Relaxed structures from a DFT study of interstitial Mo in C (Fd-3m)

They can include metastable forms and reference structures, such as a clean host or a free molecule. Learned potentials proposed many of the starting structures, and made any amorphous part.

A periodic cell (C128Mo, charge +2), relaxed in DD-RSH-CAM:
129
Lattice="7.1195 -7.1195 0 7.1195 0 7.1195 0 -7.1195 7.1195" pbc="T T T"
C 6.682 -5.763 1.319
C 1.302 -0.404 1.355
C 4.097 -4.135 1.477
C 2.945 -2.061 1.636
C 7.53 -8.431 2.228
C 5.754 -6.64 2.203
C 2.127 -3.092 2.317
C 3.765 -5.042 2.369
C 6.653 -7.529 3.097
C 4.852 -5.78 3.117
C 8.443 -5.763 3.104
C 6.681 -3.978 3.101
C 4.897 -2.209 3.116
C 3.104 -0.397 3.15
C 2.998 -4.001 3.212
C 1.268 -2.202 3.155
C 7.541 -10.219 4.007
C 5.779 -8.425 3.977
C 9.323 -8.434 4.015
C 3.991 -6.662 4.001
C 7.548 -6.65 3.99
C 5.753 -4.863 3.978
C 3.985 -3.113 4.01
C 2.164 -4.898 4.054
C 4.898 -7.509 4.849
C 6.694 -9.319 4.852
C 8.442 -7.547 4.886
C 3.101 -5.778 4.906
C 6.653 -5.756 4.868
C 10.224 -5.811 4.858
C 1.316 -3.993 4.905
C 4.879 -3.99 4.89
C 8.425 -4.016 4.867
C 3.105 -2.208 4.894
C 6.668 -2.219 4.897
C 4.889 -0.437 4.897
C 5.848 -10.205 5.723
C 4.061 -8.377 5.719
C 7.581 -12.006 5.765
C 9.34 -10.22 5.781
C 7.568 -8.43 5.77
C 11.114 -8.443 5.782
C 2.218 -6.669 5.79
C 9.323 -6.676 5.774
C 5.779 -6.636 5.764
C 3.992 -4.88 5.784
C 7.53 -4.889 5.771
C 5.769 -3.102 5.781
C 5.137 -9.15 6.492
C 10.071 -4.303 6.531
C 6.741 -11.104 6.614
C 8.466 -9.322 6.661
C 10.225 -7.556 6.667
C 3.131 -7.532 6.681
C 6.693 -7.512 6.657
C 1.338 -5.774 6.674
C 4.889 -5.762 6.667
C 8.387 -5.817 6.662
C 12.017 -5.778 6.671
C 3.11 -3.989 6.671
C 6.654 -3.994 6.668
C 4.884 -2.212 6.671
C 8.425 -2.227 6.689
C 6.668 -0.437 6.678
Mo 3.7 -9.953 7.294
C 5.891 -11.999 7.478
C 7.596 -10.205 7.545
C 5.848 -8.382 7.546
C 7.556 -13.778 7.562
C 9.343 -11.999 7.56
C 11.115 -10.221 7.561
C 2.181 -8.4 7.598
C 9.34 -8.442 7.56
C 12.888 -8.442 7.562
C 7.54 -6.668 7.559
C 11.103 -6.673 7.572
C 4.005 -6.648 7.567
C 9.245 -4.98 7.555
C 5.769 -4.88 7.562
C 7.536 -3.11 7.569
C 5.278 -10.887 8.223
C 8.462 -11.105 8.445
C 6.742 -9.272 8.444
C 10.23 -9.332 8.449
C 11.999 -7.552 8.449
C 4.891 -7.538 8.449
C 8.434 -7.567 8.453
C 10.114 -5.88 8.463
C 3.11 -5.765 8.453
C 6.657 -5.774 8.451
C 4.885 -3.991 8.45
C 8.418 -3.999 8.458
C 6.654 -2.209 8.454
C 9.335 -13.765 9.349
C 7.563 -11.991 9.331
C 11.117 -12 9.341
C 9.343 -10.221 9.339
C 12.889 -10.222 9.34
C 5.891 -10.133 9.334
C 7.581 -8.425 9.345
C 11.112 -8.445 9.34
C 5.775 -6.66 9.347
C 3.998 -8.388 9.412
C 9.281 -6.718 9.357
C 7.536 -4.891 9.35
C 10.23 -11.113 10.225
C 8.457 -9.334 10.234
C 12.008 -9.328 10.222
C 6.667 -7.556 10.235
C 10.219 -7.568 10.238
C 4.886 -5.772 10.232
C 8.419 -5.789 10.248
C 6.657 -3.992 10.233
C 11.118 -13.785 11.124
C 9.336 -12.009 11.106
C 12.894 -12.007 11.12
C 7.557 -10.221 11.118
C 11.124 -10.227 11.109
C 9.337 -8.45 11.129
C 5.779 -8.446 11.131
C 7.543 -6.672 11.132
C 12.011 -11.109 12
C 10.252 -9.34 11.993
C 8.449 -7.562 12.021
C 6.667 -5.776 12.016
C 11.119 -12.075 12.849
C 12.899 -13.792 12.906
C 9.303 -10.254 12.865
C 7.554 -8.446 12.906

A periodic cell (C128Mo, charge +1, atomic moments summing to 0.8 μB), relaxed in DD-RSH-CAM:
129
Lattice="7.1195 -7.1195 0 7.1195 0 7.1195 0 -7.1195 7.1195" pbc="T T T"
C 6.691 -5.767 1.317
C 1.292 -0.398 1.342
C 4.141 -4.154 1.495
C 2.914 -2.04 1.595
C 7.526 -8.428 2.226
C 5.753 -6.639 2.204
C 2.129 -3.091 2.303
C 3.76 -5.049 2.384
C 6.65 -7.53 3.099
C 4.848 -5.787 3.125
C 8.446 -5.763 3.103
C 6.691 -3.976 3.105
C 1.271 -2.205 3.147
C 4.895 -2.217 3.102
C 3.105 -0.4 3.143
C 2.999 -4.011 3.206
C 7.543 -10.217 4.002
C 5.776 -8.428 3.981
C 9.323 -8.434 4.01
C 3.99 -6.669 4.009
C 7.547 -6.65 3.99
C 5.753 -4.865 3.978
C 3.984 -3.116 4.002
C 2.162 -4.896 4.053
C 6.697 -9.321 4.851
C 4.89 -7.521 4.861
C 8.444 -7.545 4.885
C 3.097 -5.781 4.908
C 6.65 -5.759 4.87
C 10.225 -5.802 4.86
C 1.318 -3.994 4.901
C 4.877 -3.99 4.887
C 8.412 -4.002 4.858
C 3.106 -2.208 4.889
C 6.664 -2.217 4.893
C 4.885 -0.434 4.893
C 5.854 -10.203 5.724
C 4.052 -8.396 5.737
C 7.585 -12.003 5.761
C 9.342 -10.219 5.777
C 7.57 -8.429 5.769
C 11.113 -8.44 5.78
C 2.218 -6.673 5.793
C 9.324 -6.67 5.774
C 5.776 -6.641 5.767
C 3.991 -4.882 5.782
C 7.526 -4.886 5.768
C 5.765 -3.102 5.779
C 5.146 -9.159 6.5
C 10.035 -4.256 6.502
C 6.752 -11.107 6.611
C 8.471 -9.319 6.659
C 3.123 -7.544 6.688
C 6.697 -7.511 6.661
C 10.226 -7.549 6.668
C 1.338 -5.775 6.673
C 4.885 -5.765 6.667
C 8.39 -5.807 6.664
C 12.015 -5.763 6.677
C 3.11 -3.989 6.669
C 6.65 -3.993 6.667
C 4.882 -2.21 6.669
C 8.425 -2.228 6.688
C 6.663 -0.434 6.676
Mo 3.779 -10.015 7.357
C 5.917 -11.999 7.483
C 7.603 -10.203 7.543
C 5.853 -8.383 7.543
C 7.553 -13.776 7.563
C 9.344 -11.999 7.559
C 11.114 -10.22 7.559
C 2.164 -8.398 7.606
C 9.342 -8.438 7.559
C 12.885 -8.439 7.561
C 4.001 -6.654 7.566
C 7.543 -6.663 7.557
C 11.103 -6.663 7.576
C 9.247 -4.963 7.552
C 5.767 -4.88 7.561
C 7.532 -3.108 7.567
C 5.333 -10.92 8.259
C 8.465 -11.104 8.444
C 6.753 -9.27 8.447
C 10.23 -9.33 8.448
C 4.889 -7.543 8.446
C 11.997 -7.548 8.45
C 4.882 -3.99 8.45
C 8.437 -7.562 8.453
C 10.116 -5.869 8.472
C 3.109 -5.766 8.452
C 6.655 -5.773 8.45
C 8.414 -3.997 8.457
C 6.65 -2.208 8.453
C 9.331 -13.766 9.345
C 7.569 -11.993 9.333
C 11.115 -12 9.34
C 9.344 -10.219 9.339
C 12.886 -10.221 9.34
C 5.917 -10.141 9.336
C 7.585 -8.421 9.342
C 11.11 -8.443 9.341
C 5.772 -6.661 9.345
C 7.534 -4.89 9.349
C 3.986 -8.398 9.396
C 9.281 -6.715 9.355
C 10.229 -11.112 10.226
C 8.457 -9.333 10.234
C 12.005 -9.328 10.224
C 6.665 -7.555 10.233
C 10.216 -7.569 10.24
C 4.884 -5.772 10.231
C 8.416 -5.788 10.247
C 6.655 -3.991 10.232
C 11.112 -13.782 11.122
C 9.331 -12.005 11.106
C 12.892 -12.004 11.121
C 7.553 -10.223 11.115
C 11.121 -10.226 11.114
C 9.337 -8.453 11.133
C 5.773 -8.446 11.125
C 7.54 -6.673 11.132
C 12.009 -11.106 12.003
C 10.243 -9.348 12.004
C 8.446 -7.563 12.022
C 6.665 -5.774 12.015
C 12.893 -13.785 12.906
C 11.107 -12.057 12.859
C 9.284 -10.266 12.858
C 7.55 -8.447 12.907

A periodic cell (C128Mo), relaxed in DD-RSH-CAM:
129
Lattice="7.1195 -7.1195 0 7.1195 0 7.1195 0 -7.1195 7.1195" pbc="T T T"
C 6.701 -5.77 1.314
C 1.286 -0.395 1.333
C 4.17 -4.164 1.504
C 2.899 -2.024 1.563
C 7.525 -8.426 2.224
C 5.753 -6.637 2.205
C 2.131 -3.089 2.292
C 3.749 -5.052 2.392
C 6.648 -7.53 3.1
C 4.842 -5.788 3.128
C 8.449 -5.764 3.103
C 6.701 -3.974 3.109
C 1.273 -2.207 3.141
C 4.897 -2.226 3.088
C 3.108 -0.403 3.137
C 2.998 -4.022 3.202
C 7.544 -10.215 4.001
C 5.774 -8.429 3.985
C 9.324 -8.435 4.005
C 3.988 -6.674 4.014
C 7.547 -6.65 3.99
C 5.753 -4.865 3.976
C 3.983 -3.121 3.993
C 2.159 -4.894 4.054
C 6.696 -9.324 4.853
C 4.882 -7.531 4.87
C 8.445 -7.545 4.885
C 3.094 -5.782 4.908
C 6.648 -5.76 4.87
C 10.227 -5.797 4.862
C 1.317 -3.994 4.9
C 4.877 -3.991 4.883
C 8.405 -3.993 4.854
C 3.109 -2.209 4.883
C 6.66 -2.216 4.889
C 4.884 -0.431 4.891
C 5.853 -10.202 5.728
C 7.588 -12 5.759
C 9.344 -10.218 5.773
C 4.042 -8.411 5.751
C 7.571 -8.429 5.769
C 11.112 -8.437 5.777
C 2.217 -6.675 5.793
C 9.324 -6.665 5.774
C 5.774 -6.646 5.769
C 3.99 -4.883 5.78
C 7.524 -4.884 5.766
C 5.763 -3.1 5.776
C 5.135 -9.173 6.514
C 10.017 -4.224 6.483
C 6.761 -11.108 6.61
C 8.475 -9.318 6.658
C 3.115 -7.551 6.689
C 6.696 -7.513 6.663
C 10.228 -7.543 6.668
C 1.338 -5.775 6.671
C 4.883 -5.767 6.667
C 8.392 -5.801 6.666
C 12.016 -5.748 6.685
C 3.111 -3.989 6.667
C 6.648 -3.992 6.665
C 4.881 -2.208 6.667
C 8.421 -2.224 6.684
C 6.66 -0.429 6.675
Mo 3.824 -10.084 7.423
C 5.943 -11.996 7.489
C 7.61 -10.201 7.541
C 5.852 -8.388 7.543
C 9.25 -4.951 7.55
C 7.553 -13.775 7.565
C 9.345 -12 7.558
C 11.114 -10.218 7.558
C 2.152 -8.394 7.605
C 9.344 -8.434 7.558
C 12.883 -8.436 7.56
C 3.998 -6.658 7.564
C 7.543 -6.661 7.555
C 11.103 -6.652 7.58
C 5.765 -4.88 7.559
C 7.53 -3.105 7.564
C 5.377 -10.952 8.293
C 8.469 -11.104 8.444
C 6.761 -9.27 8.449
C 10.23 -9.327 8.448
C 4.889 -7.546 8.444
C 11.996 -7.543 8.45
C 6.654 -5.773 8.449
C 4.881 -3.989 8.449
C 8.437 -7.56 8.454
C 10.116 -5.862 8.482
C 3.11 -5.768 8.45
C 8.412 -3.994 8.454
C 6.648 -2.206 8.451
C 9.33 -13.768 9.342
C 7.575 -11.995 9.335
C 11.114 -12 9.34
C 9.345 -10.217 9.339
C 12.884 -10.219 9.34
C 5.943 -10.15 9.336
C 7.588 -8.419 9.34
C 11.11 -8.44 9.342
C 5.77 -6.662 9.342
C 7.532 -4.888 9.347
C 3.981 -8.405 9.382
C 9.278 -6.714 9.353
C 10.229 -11.111 10.227
C 8.457 -9.331 10.234
C 12.003 -9.327 10.226
C 6.664 -7.555 10.231
C 10.213 -7.568 10.241
C 4.883 -5.771 10.231
C 8.413 -5.787 10.247
C 6.654 -3.99 10.232
C 11.109 -13.78 11.12
C 9.33 -12.003 11.107
C 12.889 -12.002 11.121
C 7.552 -10.225 11.115
C 11.118 -10.223 11.117
C 9.337 -8.454 11.134
C 5.769 -8.448 11.118
C 7.537 -6.672 11.131
C 12.008 -11.104 12.006
C 10.234 -9.35 12.01
C 8.444 -7.562 12.021
C 6.664 -5.771 12.015
C 12.888 -13.778 12.907
C 11.1 -12.042 12.864
C 9.27 -10.266 12.852
C 7.545 -8.446 12.905

A periodic cell (C128Mo, charge -1, atomic moments summing to 0.7 μB), relaxed in DD-RSH-CAM:
129
Lattice="7.1195 -7.1195 0 7.1195 0 7.1195 0 -7.1195 7.1195" pbc="T T T"
C 6.706 -5.774 1.313
C 1.292 -0.401 1.33
C 4.154 -4.154 1.495
C 2.889 -2.055 1.546
C 7.526 -8.428 2.224
C 5.754 -6.636 2.204
C 2.126 -3.088 2.287
C 3.747 -5.048 2.387
C 6.648 -7.531 3.098
C 4.84 -5.781 3.121
C 8.452 -5.766 3.106
C 6.706 -3.973 3.115
C 1.272 -2.212 3.143
C 4.893 -2.229 3.085
C 3.108 -0.409 3.136
C 2.995 -4.024 3.199
C 7.544 -10.216 3.997
C 5.774 -8.428 3.983
C 9.322 -8.437 4.005
C 3.99 -6.664 4.004
C 7.547 -6.651 3.991
C 5.754 -4.864 3.975
C 3.981 -3.122 3.99
C 2.158 -4.893 4.053
C 6.699 -9.33 4.848
C 4.882 -7.519 4.859
C 8.445 -7.546 4.886
C 3.093 -5.781 4.906
C 6.648 -5.758 4.871
C 10.227 -5.796 4.868
C 1.316 -3.995 4.899
C 4.876 -3.991 4.882
C 8.412 -3.99 4.86
C 3.107 -2.21 4.882
C 6.659 -2.216 4.889
C 4.882 -0.431 4.891
C 5.854 -10.203 5.721
C 4.046 -8.399 5.738
C 7.587 -12 5.76
C 9.342 -10.219 5.774
C 7.568 -8.43 5.77
C 11.11 -8.438 5.778
C 2.218 -6.676 5.793
C 9.322 -6.665 5.777
C 5.774 -6.643 5.768
C 3.99 -4.883 5.78
C 7.526 -4.884 5.767
C 5.763 -3.102 5.776
C 5.177 -9.113 6.451
C 10.01 -4.204 6.515
C 6.758 -11.111 6.609
C 8.473 -9.319 6.659
C 3.117 -7.558 6.685
C 6.698 -7.509 6.67
C 10.227 -7.542 6.67
C 1.338 -5.777 6.67
C 4.882 -5.768 6.667
C 8.392 -5.803 6.67
C 12.012 -5.744 6.689
C 3.11 -3.99 6.667
C 6.648 -3.993 6.667
C 4.88 -2.208 6.667
C 8.422 -2.225 6.684
C 6.659 -0.43 6.675
Mo 3.903 -10.059 7.401
C 5.946 -12 7.495
C 7.608 -10.202 7.542
C 5.853 -8.382 7.543
C 9.245 -4.946 7.547
C 7.556 -13.779 7.565
C 9.345 -12.002 7.558
C 11.113 -10.219 7.559
C 2.153 -8.407 7.604
C 9.342 -8.434 7.559
C 12.882 -8.436 7.561
C 3.997 -6.662 7.563
C 7.544 -6.658 7.556
C 11.101 -6.65 7.582
C 5.763 -4.882 7.56
C 7.531 -3.106 7.566
C 5.388 -10.967 8.309
C 8.469 -11.105 8.444
C 10.229 -9.327 8.449
C 4.885 -7.554 8.445
C 11.995 -7.542 8.45
C 6.759 -9.269 8.451
C 8.435 -7.559 8.454
C 10.114 -5.859 8.483
C 3.109 -5.771 8.451
C 6.651 -5.775 8.451
C 4.88 -3.991 8.45
C 8.41 -3.997 8.457
C 6.649 -2.207 8.452
C 9.331 -13.772 9.343
C 7.577 -11.997 9.337
C 11.113 -12.002 9.341
C 5.947 -10.155 9.341
C 9.345 -10.218 9.341
C 12.883 -10.22 9.341
C 7.588 -8.42 9.34
C 11.109 -8.44 9.343
C 5.764 -6.665 9.343
C 7.526 -4.888 9.347
C 3.968 -8.416 9.377
C 9.277 -6.713 9.352
C 10.229 -11.111 10.23
C 8.458 -9.33 10.236
C 12.001 -9.327 10.227
C 6.661 -7.557 10.231
C 10.212 -7.566 10.241
C 4.881 -5.774 10.233
C 8.409 -5.788 10.247
C 6.651 -3.992 10.234
C 11.105 -13.782 11.122
C 9.331 -12.003 11.112
C 12.884 -12.003 11.124
C 7.556 -10.226 11.119
C 11.116 -10.223 11.122
C 5.765 -8.45 11.117
C 9.337 -8.453 11.135
C 7.534 -6.673 11.132
C 12.004 -11.105 12.013
C 10.237 -9.346 12.017
C 8.442 -7.563 12.022
C 6.661 -5.772 12.016
C 12.885 -13.777 12.91
C 11.087 -12.037 12.876
C 9.272 -10.264 12.866
C 7.542 -8.447 12.907

A periodic cell (C128Mo, charge -2), relaxed in DD-RSH-CAM:
129
Lattice="7.1195 -7.1195 0 7.1195 0 7.1195 0 -7.1195 7.1195" pbc="T T T"
C 1.338 -0.45 1.346
C 6.68 -5.781 1.356
C 4.906 -4.001 1.364
C 3.126 -2.222 1.361
C 7.551 -8.444 2.242
C 5.762 -6.671 2.226
C 3.988 -4.893 2.244
C 2.22 -3.078 2.285
C 6.667 -7.58 3.097
C 4.839 -5.787 3.104
C 8.474 -5.782 3.122
C 3.113 -3.996 3.147
C 6.658 -3.994 3.108
C 1.338 -2.215 3.134
C 4.902 -2.23 3.128
C 3.145 -0.465 3.093
C 7.563 -10.22 4.032
C 5.773 -8.455 4.019
C 9.35 -8.48 3.981
C 3.977 -6.687 4.023
C 7.536 -6.717 3.967
C 5.716 -4.96 3.966
C 2.221 -4.89 4.034
C 4.007 -3.118 4.03
C 10.444 -5.901 4.746
C 8.479 -7.609 4.824
C 6.509 -5.973 4.765
C 6.679 -9.328 4.917
C 4.86 -7.596 4.922
C 3.105 -5.787 4.919
C 1.335 -3.996 4.919
C 4.874 -4.018 4.933
C 3.117 -2.223 4.905
C 6.656 -2.186 4.891
C 4.929 -0.458 4.891
C 9.161 -4.377 5.188
Mo 7.384 -4.431 5.39
C 9.495 -6.76 5.533
C 7.568 -12.01 5.807
C 5.796 -10.225 5.806
C 9.342 -10.224 5.804
C 3.997 -8.467 5.801
C 7.584 -8.429 5.79
C 11.113 -8.432 5.795
C 2.22 -6.68 5.806
C 5.748 -6.708 5.778
C 8.806 -5.605 5.84
C 3.992 -4.896 5.811
C 5.698 -3.046 5.865
C 10.227 -7.53 6.642
C 6.684 -11.116 6.697
C 4.912 -9.336 6.701
C 8.455 -9.324 6.686
C 3.113 -7.572 6.692
C 6.695 -7.522 6.68
C 1.336 -5.784 6.696
C 4.891 -5.777 6.69
C 12.048 -5.788 6.694
C 3.105 -3.996 6.697
C 4.843 -2.172 6.697
C 8.45 -2.248 6.694
C 6.682 -0.447 6.695
C 10.32 -3.992 6.794
C 6.487 -3.835 6.905
C 8.255 -5.488 7.039
C 7.564 -13.793 7.584
C 5.798 -12.011 7.589
C 9.34 -12.009 7.583
C 4.048 -10.227 7.627
C 7.57 -10.222 7.58
C 11.094 -10.211 7.593
C 2.22 -8.463 7.579
C 5.808 -8.435 7.57
C 9.327 -8.412 7.562
C 12.881 -8.426 7.59
C 4.003 -6.673 7.575
C 7.539 -6.613 7.635
C 11.099 -6.643 7.564
C 5.73 -4.859 7.632
C 9.327 -4.795 7.741
C 7.525 -3.058 7.65
C 8.456 -11.117 8.473
C 6.682 -9.333 8.468
C 10.213 -9.32 8.468
C 4.91 -7.557 8.461
C 8.441 -7.534 8.47
C 11.99 -7.544 8.462
C 3.118 -5.783 8.464
C 6.646 -5.765 8.509
C 10.219 -5.757 8.498
C 4.857 -3.995 8.499
C 6.662 -2.179 8.504
C 8.452 -3.927 8.565
C 9.349 -13.803 9.343
C 5.776 -10.239 9.346
C 4.016 -8.46 9.343
C 7.577 -8.434 9.35
C 7.569 -12.006 9.367
C 11.13 -12.004 9.35
C 9.338 -10.224 9.363
C 12.889 -10.22 9.377
C 11.108 -8.444 9.363
C 5.797 -6.66 9.357
C 9.335 -6.667 9.373
C 7.554 -4.869 9.398
C 10.271 -11.123 10.218
C 8.438 -9.338 10.248
C 6.683 -7.559 10.248
C 4.938 -5.79 10.218
C 12.009 -9.339 10.258
C 10.215 -7.571 10.263
C 8.45 -5.775 10.267
C 6.671 -3.99 10.271
C 7.469 -10.13 11.038
C 11.245 -13.855 11.052
C 9.528 -12.086 11.051
C 12.916 -12.012 11.143
C 11.134 -10.236 11.142
C 5.784 -8.448 11.142
C 7.569 -6.675 11.148
C 9.335 -8.476 11.152
C 12.036 -11.125 12.039
C 10.252 -9.36 12.049
C 8.455 -7.573 12.039
C 6.686 -5.784 12.035
C 12.923 -13.802 12.921
C 11.196 -12.046 12.925
C 7.562 -8.462 12.921
C 9.486 -10.266 12.991

A periodic cell (C128Mo, charge -4), relaxed in DD-RSH-CAM:
129
Lattice="7.1195 -7.1195 0 7.1195 0 7.1195 0 -7.1195 7.1195" pbc="T T T"
C 4.903 -4.004 1.337
C 3.13 -2.24 1.309
C 1.359 -0.431 1.346
C 6.706 -5.771 1.365
C 7.575 -8.447 2.223
C 5.788 -6.676 2.24
C 4.004 -4.895 2.228
C 2.233 -3.115 2.212
C 6.679 -7.558 3.118
C 4.898 -5.786 3.118
C 8.45 -5.78 3.112
C 3.124 -4.009 3.11
C 6.675 -4.005 3.114
C 4.907 -2.256 3.082
C 1.348 -2.224 3.11
C 3.038 -0.526 3.074
C 7.611 -10.19 3.969
C 9.308 -8.489 3.99
C 5.79 -8.447 4.003
C 10.975 -7.13 4.036
C 4.005 -6.675 4.007
C 7.56 -6.675 4.005
C 2.233 -4.893 3.997
C 5.782 -4.896 4.005
C 4.002 -3.13 3.998
C 4.756 -0.745 4.753
C 6.704 -9.323 4.89
C 4.897 -7.565 4.895
C 8.431 -7.583 4.894
C 3.117 -5.785 4.893
C 6.672 -5.782 4.894
C 1.359 -3.986 4.89
C 4.896 -4.009 4.891
C 8.424 -3.976 4.881
C 3.096 -2.268 4.905
C 6.675 -2.228 4.885
C 9.938 -5.657 5.031
C 7.582 -11.991 5.745
C 5.818 -10.225 5.739
C 9.344 -10.246 5.777
C 4.006 -8.459 5.784
C 7.563 -8.451 5.776
C 11.115 -8.54 5.804
C 2.221 -6.674 5.782
C 5.781 -6.676 5.784
C 9.257 -6.699 5.797
C 4.004 -4.898 5.784
C 7.549 -4.891 5.785
C 5.782 -3.119 5.782
C 10.661 -4.897 5.889
C 12.861 -6.815 6.252
C 6.68 -11.13 6.658
C 4.897 -9.363 6.656
C 8.46 -9.344 6.67
C 3.118 -7.563 6.672
C 6.671 -7.569 6.674
C 10.243 -7.559 6.669
C 1.333 -5.788 6.666
C 4.897 -5.784 6.673
C 8.415 -5.798 6.695
C 3.117 -4.01 6.677
C 6.672 -4.001 6.665
C 10.154 -3.964 6.745
C 4.896 -2.252 6.69
C 8.439 -2.199 6.659
C 6.714 -0.518 6.756
C 12.146 -5.923 6.978
C 7.597 -13.809 7.59
C 5.808 -12 7.617
C 9.35 -12.022 7.568
C 3.999 -10.248 7.558
C 7.568 -10.238 7.555
C 11.131 -10.237 7.563
C 2.226 -8.452 7.559
C 5.777 -8.459 7.56
C 9.348 -8.45 7.559
C 12.917 -8.489 7.597
C 4.006 -6.675 7.568
C 7.552 -6.67 7.564
C 5.787 -4.889 7.555
C 9.312 -4.883 7.599
C 7.564 -3.103 7.555
C 11.101 -6.683 7.652
C 6.676 -9.348 8.447
C 6.695 -5.783 8.431
C 4.899 -3.979 8.431
C 8.461 -4.003 8.44
C 6.678 -2.213 8.45
C 8.462 -11.126 8.457
C 10.239 -9.343 8.454
C 4.892 -7.558 8.459
C 8.456 -7.562 8.451
C 12.003 -7.584 8.497
C 3.137 -5.786 8.473
C 10.219 -5.784 8.483
C 11.169 -11.986 9.335
C 5.776 -10.249 9.331
C 9.353 -10.234 9.348
C 12.937 -10.188 9.3
C 3.989 -8.484 9.308
C 7.562 -8.447 9.341
C 9.346 -6.668 9.345
C 5.809 -6.637 9.329
C 7.608 -4.861 9.294
C 9.348 -13.801 9.353
C 7.575 -12.02 9.357
C 11.13 -8.457 9.357
C 5.115 -5.574 10.096
C 6.809 -3.871 10.1
C 10.254 -11.126 10.242
C 8.454 -9.34 10.234
C 12.018 -9.323 10.217
C 10.233 -7.566 10.239
C 6.671 -7.549 10.231
C 8.479 -5.782 10.205
C 13.135 -11.789 10.899
C 9.292 -11.995 11.108
C 7.55 -10.225 11.129
C 11.164 -10.223 11.104
C 5.796 -8.504 11.097
C 9.341 -8.451 11.131
C 7.576 -6.631 11.091
C 12.238 -10.985 11.804
C 6.823 -5.574 11.799
C 10.244 -9.352 12.019
C 8.439 -7.546 12.011
Mo 11.942 -12.986 12.092
C 9.314 -10.199 12.918
C 7.549 -8.447 12.907

A periodic cell (C128Mo, charge -3, atomic moments summing to 0.6 μB), relaxed in DD-RSH-CAM:
129
Lattice="7.1195 -7.1195 0 7.1195 0 7.1195 0 -7.1195 7.1195" pbc="T T T"
C 4.905 -4.004 1.334
C 3.127 -2.25 1.312
C 6.718 -5.773 1.374
C 1.365 -0.447 1.357
C 7.57 -8.459 2.226
C 5.796 -6.674 2.232
C 4.009 -4.898 2.222
C 2.224 -3.129 2.219
C 6.679 -7.561 3.115
C 4.9 -5.787 3.114
C 8.455 -5.781 3.119
C 3.118 -4.018 3.111
C 6.677 -4.006 3.114
C 4.903 -2.263 3.084
C 1.332 -2.246 3.115
C 3.044 -0.531 3.057
C 7.587 -10.226 3.992
C 9.301 -8.498 3.99
C 5.784 -8.444 3.995
C 11.029 -7.115 3.971
C 4.006 -6.674 4.003
C 7.561 -6.678 4.004
C 2.227 -4.9 4.009
C 5.784 -4.899 4.003
C 3.999 -3.136 3.996
C 4.769 -0.711 4.761
C 6.693 -9.33 4.888
C 4.897 -7.563 4.891
C 8.429 -7.589 4.892
C 3.12 -5.789 4.897
C 6.672 -5.786 4.893
C 1.347 -4.007 4.901
C 4.894 -4.013 4.89
C 8.426 -3.98 4.884
C 3.091 -2.266 4.899
C 6.678 -2.24 4.889
C 9.958 -5.662 5.042
C 5.799 -10.221 5.725
C 7.629 -11.999 5.825
C 9.337 -10.249 5.78
C 4.004 -8.457 5.779
C 7.558 -8.455 5.775
C 11.11 -8.522 5.79
C 2.24 -6.68 5.796
C 5.78 -6.676 5.782
C 9.268 -6.705 5.792
C 4.005 -4.898 5.783
C 7.55 -4.895 5.784
C 5.782 -3.123 5.78
C 10.672 -4.966 5.962
C 6.692 -11.111 6.669
C 4.892 -9.359 6.652
C 8.458 -9.337 6.67
C 3.126 -7.569 6.677
C 6.669 -7.567 6.673
C 10.253 -7.558 6.654
C 1.382 -5.777 6.712
C 4.895 -5.785 6.672
C 8.417 -5.802 6.694
C 3.117 -4.005 6.674
C 6.671 -4.008 6.667
C 10.161 -3.961 6.735
C 4.893 -2.238 6.672
C 8.453 -2.228 6.67
C 6.746 -0.546 6.752
C 12.25 -5.882 6.884
C 11.126 -10.218 7.543
C 7.618 -13.817 7.616
C 5.833 -11.984 7.62
C 9.361 -12.016 7.58
C 4 -10.247 7.554
C 7.566 -10.22 7.561
C 2.232 -8.463 7.564
C 5.775 -8.456 7.558
C 12.914 -8.481 7.577
C 9.351 -8.439 7.557
C 4.004 -6.673 7.566
C 7.549 -6.668 7.567
C 11.176 -6.682 7.58
C 5.78 -4.886 7.552
C 9.31 -4.884 7.598
C 7.564 -3.12 7.564
C 10.234 -9.329 8.443
C 6.686 -5.784 8.439
C 4.88 -3.964 8.406
C 6.677 -2.218 8.44
C 8.458 -11.116 8.457
C 6.672 -9.337 8.454
C 4.889 -7.557 8.456
C 8.452 -7.555 8.455
C 12.022 -7.576 8.467
C 3.116 -5.777 8.452
C 10.245 -5.781 8.453
C 8.446 -4.02 8.465
C 11.094 -11.965 9.274
C 5.779 -10.247 9.331
C 9.333 -10.216 9.337
C 12.922 -10.188 9.297
C 3.989 -8.492 9.306
C 11.128 -8.435 9.331
C 9.344 -6.669 9.35
C 5.788 -6.622 9.326
C 7.583 -4.888 9.334
C 9.347 -13.8 9.351
C 7.581 -12.016 9.363
C 7.553 -8.434 9.351
C 4.995 -5.541 10.01
C 10.218 -11.102 10.22
C 8.445 -9.331 10.234
C 11.999 -9.3 10.199
C 10.235 -7.56 10.232
C 6.772 -3.934 10.155
C 6.657 -7.542 10.261
C 8.451 -5.787 10.254
C 12.844 -11.696 10.801
C 9.294 -11.992 11.114
C 7.551 -10.228 11.126
C 11.094 -10.165 11.082
C 5.79 -8.518 11.103
C 9.347 -8.455 11.129
C 7.583 -6.693 11.186
C 12.133 -10.908 11.762
Mo 11.985 -12.896 12
C 10.225 -9.333 12.008
C 8.478 -7.588 12.022
C 6.886 -5.91 12.254
C 9.32 -10.205 12.912
C 7.579 -8.487 12.915
C 13.21 -13.741 13.229
